Crystal record: Rb2MnCl4Br2 (I4/mmm)

This crystal was derived from K2MnCl4Br2 (I4/mmm) by replacing K by Rb.

How was it computed?
The geometry is from HSE06 (our DFT code, 420 eV cutoff) under symmetry constraints. Single-point runs followed with AM05+U+SOC (VASP; U = 4 eV on Mn d). Values from r2SCAN (our DFT code) follow a separate relaxation.

Computing times, on virtual CPUs of a shared AMD EPYC server
Method | k-points | One run
HSE06 (our DFT code) | 5×5×5 | 38 s on 8 CPUs
r2SCAN (our DFT code) | 5×5×5 | 72 s on 1 CPU
AM05+U+SOC (VASP) | 5×5×5 | not given
rSCAN (VASP) | 5×5×5 | not given
MN15-L (VASP) | 5×5×5 | not given
RS-DDH (our DFT code) | 3×3×3 | 46 s on 2 CPUs
PBEsol+DMFT (w2dynamics) | 6×6×6 | not given
One run is the wall time to compute the 9-atom cell from scratch, at fixed geometry with those k-points, plus any analysis of its bands, orbitals and charges, which differs between methods. One run of RS-DDH (our DFT code) leaves out the run for its permittivity. DMFT's k-points and times are for primitive cells, which can have fewer atoms, and one run covers its bands and all the iterations of its loop.

The formation energy's elemental references include the Br2 molecule and antiferromagnetic fcc Mn. Bulk Rb2MnCl4Br2 was computed with parallel spins. At its relaxed geometry under PBEsol, the lower of two antiparallel starts ends within 15 meV per magnetic atom, so the true order is left open.

Where are the atoms?
{"space_group": "I4/mmm (No. 139)", "abc_angstrom": [7.305, 7.305, 10.173], "angles": [90, 90, 90], "sites": [["Cl", "8h", 0.2204, 0.2204, 0], ["Rb", "4d", 0, 0.5, 0.25], ["Mn", "2a", 0, 0, 0], ["Br", "4e", 0, 0, 0.2425]]}

What is known of its stability?
At 0 K, HSE06 finds no imaginary vibration at the zone centre.

What does the calculation predict?
Property | HSE06 | r2SCAN | AM05+U+SOC
Band gap (eV) | 1.43 | 0.80 | 0.21
Formation energy (eV/atom) | −1.454 | −1.671 | n/a
Spin moment per atom (μB) | 0.33 | 0.33 | 0.34
Volume per atom (Å³) | 30.16 | 28.67 | n/a
Harmonic-mean electron mass (m_e) | n/a | 0.756 | n/a
Highest TO phonon at Γ (cm⁻¹) | 353 | 343 | n/a

The hybrid RS-DDH in our DFT code disagrees on the band gap, giving 2.26 eV. Dynamical mean-field theory (PBEsol+DMFT in w2dynamics; U = 6.8 eV and J = 0.76 eV on Mn d; a static U of 3 eV on Br p and 4 eV on Cl p) describes the paramagnet at 600 K. Such results depend on U and J, and a gap is typically 0.6 eV off. The paramagnet is an insulator, whose states are 2% Mn d just below the gap and 40% just above. It has a gap of about 1.4 eV and unscreened d moments of up to 3.3 μB.